Computed properties of Zn2MoWO8 (I-4)

This crystal was modelled from BaWO4 (C2/c) by replacing 50% of the W by Mo in an ordered pattern, then replacing Ba by Zn.

Method
PBE: plane-wave DFT (Quantum ESPRESSO), gave the structure
HSE06@PBE: hybrid DFT (GPAW), at the PBE geometry
mBJ: DFT with a model potential (VASP), at the PBE geometry

Computing times, on virtual CPUs of a shared server
Method | k-points | One run
PBE (Quantum ESPRESSO) | 5×5×5 | 3.4 min on 4 CPUs
mBJ (VASP) | 5×5×5 | not given
HSE06@PBE (GPAW) | 3×3×3 | not given
One run is the wall time to compute the 12-atom cell from scratch, at fixed geometry with those k-points, plus any analysis of its bands, orbitals and charges, which differs between methods.

The cell's proportions changed by 53% as it relaxed. Spin-orbit coupling is left out of the properties listed below, though the crystal holds W.

Properties
Property | Method and value
Band gap (eV) | PBE gives 2.69, HSE06@PBE gives 4.52, mBJ gives 3.65
Formation energy (eV/atom) | PBE gives −1.766
Volume per atom (Å³) | PBE gives 14.35
Harmonic-mean electron mass (m_e) | PBE gives 1.115, mBJ gives 1.944
Harmonic-mean hole mass (m_e) | mBJ gives 3.48

In PBE the gap is indirect; the valence edge is mainly O p and Zn d; the conduction edge is mainly Mo d and Zn s. PBEsol in the program VASP has no result, as it relaxes the crystal to another structure. The machine-learned potential PET-MAD-S 1.6 has no result, as it relaxes the crystal to another structure.

Structure
The crystal is tetragonal (I-4). Its primitive cell in POSCAR format:
Zn2MoWO8
1.0
3.2945 0 3.2514
3.2514 0 -3.2945
3.2729 8.0371 -0.0215
O Zn Mo W
8 2 1 1
Direct
0.4572 0.6976 0.6309
0.9118 0.1715 0.6309
0.5435 0.3017 0.3673
0.0893 0.831 0.3673
0.1983 0.4107 0.1327
0.669 0.9565 0.1327
0.8024 0.5882 0.8691
0.3285 0.0428 0.8691
0.875 0.625 0.25
0.125 0.375 0.75
0.375 0.125 0.25
0.625 0.875 0.75